Trigonal GdAgCu5 from first principles

The starting structure is that of EuCu5In (R-3m), with Eu replaced by Gd, and In replaced by Ag.

VASP relaxed the atoms and the lattice in PBE+U, with PBE PAW potentials (Cu, Ag, Gd), a 520 eV cutoff, Gaussian smearing of 0.1 eV, U = 6 eV on Gd f and 6×6×6 k-points along the computed cell's own vectors. The spins are collinear and spin–orbit coupling is left out, so no moment has an orbital part. An atom's moment is the part within a sphere round it, so the atoms' moments needn't add up to the cell's. In a test, a search of spin orders like the one below ended with antiparallel spins for three in four known antiferromagnets, and with parallel ones for seven in eight ferromagnets.

Computing times, on virtual CPUs of a shared Intel Xeon server
Method | k-points | Work | Runs | Total CPU time
PBE+U (VASP) | 6×6×6 | 1 cell of 14 atoms, relaxed | 10 | 59 h
A total includes any relaxation, mostly from another method's geometry, and further runs for band edges, spin states, other properties or references, whose cells and meshes can differ.

The PBE+U formation energy is against the pure elements, each relaxed by the same method, and has no fitted corrections. In a test on known compounds, such values lay typically 0.05 eV per atom from measured enthalpies, and over 0.18 in one case of ten. It doesn't show whether the crystal is stable against other compounds.

Property | Method and value
Net spin moment of the 14-atom cell | PBE+U gives 14.81 μB
Formation energy | PBE+U gives −0.147 eV/atom
Volume | PBE+U gives 15.55 Å³ per atom

In PBE+U the state given has parallel spins, and no gap or one of under 0.1 eV. Its spins started with sizes of 7 μB on Gd. The crystal was first relaxed from a start with parallel spins, and two other patterns of signs were then tried at that geometry. The first state is the one given. The nearest other had antiparallel spins that cancel, and lay within 1 meV per atom of Gd of it, above or below. So small a difference leaves the true order open. The relaxation kept the symmetry of the atoms and their starting spins. Any distortions of under 0.02 Å were then averaged out.

The crystal is trigonal (R-3m). Its 14-atom cell in POSCAR format:
GdAgCu5
1.0
2.5125 4.3519 0
-2.5125 4.3519 0
0 -2.9012 9.952
Cu Ag Gd
10 2 2
Direct
0.1661 0.1661 0.4982
0.8339 0.8339 0.5018
0.6964 0.6964 0.0891
0.3036 0.3036 0.9109
0.4297 0.9314 0.2925
0.9314 0.4297 0.2925
0.9314 0.9314 0.2925
0.0686 0.0686 0.7075
0.0686 0.5703 0.7075
0.5703 0.0686 0.7075
0.3899 0.3899 0.1698
0.6101 0.6101 0.8302
0 0 0
0.5 0.5 0.5

Spin moments in μB, in the same order of atoms:
PBE+U: 0.00 0.00 0.00 0.00 0.02 0.02 0.02 0.02 0.02 0.02 0.00 0.00 6.94 6.94